Relaxed structures: Ag6TeSe5

A uniaxial stress strained Ag6TeSe5 along [0001]. Positive strain is tensile. The atoms and the rest of the lattice relaxed, so that the only stress is the imposed one.

Ag6TeSe5 (P3m1), unstable to distortion according to a learned potential, relaxed in PBEsol (VASP):
{"group": "P3m1", "cell": {"a": 4.296, "c": 18.683}, "sites": [["Ag", "1b", "1/3", "2/3", 0.1017], ["Ag", "1b", "1/3", "2/3", 0.3823], ["Ag", "1b", "1/3", "2/3", 0.7247], ["Ag", "1c", "2/3", "1/3", 0.2736], ["Ag", "1c", "2/3", "1/3", 0.622], ["Ag", "1c", "2/3", "1/3", 0.9014], ["Se", "1a", 0, 0, 0.0642], ["Se", "1a", 0, 0, 0.4273], ["Se", "1a", 0, 0, 0.937], ["Se", "1b", "1/3", "2/3", 0.242], ["Se", "1c", "2/3", "1/3", 0.7601], ["Te", "1a", 0, 0, 0.5637]]}

Ag6TeSe5 (P3m1), -1.5% uniaxial strain along [0001], relaxed in PBEsol (VASP):
{"group": "P3m1", "cell": {"a": 4.316, "c": 18.402}, "sites": [["Ag", "1b", "1/3", "2/3", 0.1006], ["Ag", "1b", "1/3", "2/3", 0.3844], ["Ag", "1b", "1/3", "2/3", 0.7266], ["Ag", "1c", "2/3", "1/3", 0.2708], ["Ag", "1c", "2/3", "1/3", 0.6203], ["Ag", "1c", "2/3", "1/3", 0.9029], ["Se", "1a", 0, 0, 0.065], ["Se", "1a", 0, 0, 0.4264], ["Se", "1a", 0, 0, 0.9361], ["Se", "1b", "1/3", "2/3", 0.2424], ["Se", "1c", "2/3", "1/3", 0.7601], ["Te", "1a", 0, 0, 0.5645]]}

Ag6TeSe5 (P3m1), -0.75% uniaxial strain along [0001], relaxed in PBEsol (VASP):
{"group": "P3m1", "cell": {"a": 4.306, "c": 18.542}, "sites": [["Ag", "1b", "1/3", "2/3", 0.1011], ["Ag", "1b", "1/3", "2/3", 0.3832], ["Ag", "1b", "1/3", "2/3", 0.7254], ["Ag", "1c", "2/3", "1/3", 0.2725], ["Ag", "1c", "2/3", "1/3", 0.6213], ["Ag", "1c", "2/3", "1/3", 0.9021], ["Se", "1a", 0, 0, 0.0646], ["Se", "1a", 0, 0, 0.4268], ["Se", "1a", 0, 0, 0.9365], ["Se", "1b", "1/3", "2/3", 0.2422], ["Se", "1c", "2/3", "1/3", 0.7601], ["Te", "1a", 0, 0, 0.5641]]}

Ag6TeSe5 (P3m1), +0.75% uniaxial strain along [0001], relaxed in PBEsol (VASP):
{"group": "P3m1", "cell": {"a": 4.286, "c": 18.823}, "sites": [["Ag", "1b", "1/3", "2/3", 0.1023], ["Ag", "1b", "1/3", "2/3", 0.3814], ["Ag", "1b", "1/3", "2/3", 0.7239], ["Ag", "1c", "2/3", "1/3", 0.2746], ["Ag", "1c", "2/3", "1/3", 0.6227], ["Ag", "1c", "2/3", "1/3", 0.9007], ["Se", "1a", 0, 0, 0.0638], ["Se", "1a", 0, 0, 0.4278], ["Se", "1a", 0, 0, 0.9374], ["Se", "1b", "1/3", "2/3", 0.2419], ["Se", "1c", "2/3", "1/3", 0.7601], ["Te", "1a", 0, 0, 0.5634]]}

Ag6TeSe5 (P3m1), +1.5% uniaxial strain along [0001], relaxed in PBEsol (VASP):
{"group": "P3m1", "cell": {"a": 4.275, "c": 18.963}, "sites": [["Ag", "1b", "1/3", "2/3", 0.1029], ["Ag", "1b", "1/3", "2/3", 0.3805], ["Ag", "1b", "1/3", "2/3", 0.723], ["Ag", "1c", "2/3", "1/3", 0.2757], ["Ag", "1c", "2/3", "1/3", 0.6235], ["Ag", "1c", "2/3", "1/3", 0.9001], ["Se", "1a", 0, 0, 0.0634], ["Se", "1a", 0, 0, 0.4282], ["Se", "1a", 0, 0, 0.9378], ["Se", "1b", "1/3", "2/3", 0.2418], ["Se", "1c", "2/3", "1/3", 0.7601], ["Te", "1a", 0, 0, 0.563]]}

Ag6TeSe5 (P3m1), +1.5% uniaxial strain along [0001], other dimensions held, relaxed in PBEsol (VASP):
{"group": "P3m1", "cell": {"a": 4.296, "c": 18.963}, "sites": [["Ag", "1b", "1/3", "2/3", 0.1028], ["Ag", "1b", "1/3", "2/3", 0.3812], ["Ag", "1b", "1/3", "2/3", 0.7247], ["Ag", "1c", "2/3", "1/3", 0.2737], ["Ag", "1c", "2/3", "1/3", 0.6228], ["Ag", "1c", "2/3", "1/3", 0.9003], ["Se", "1a", 0, 0, 0.0634], ["Se", "1a", 0, 0, 0.4283], ["Se", "1a", 0, 0, 0.9378], ["Se", "1b", "1/3", "2/3", 0.2423], ["Se", "1c", "2/3", "1/3", 0.7596], ["Te", "1a", 0, 0, 0.5631]]}
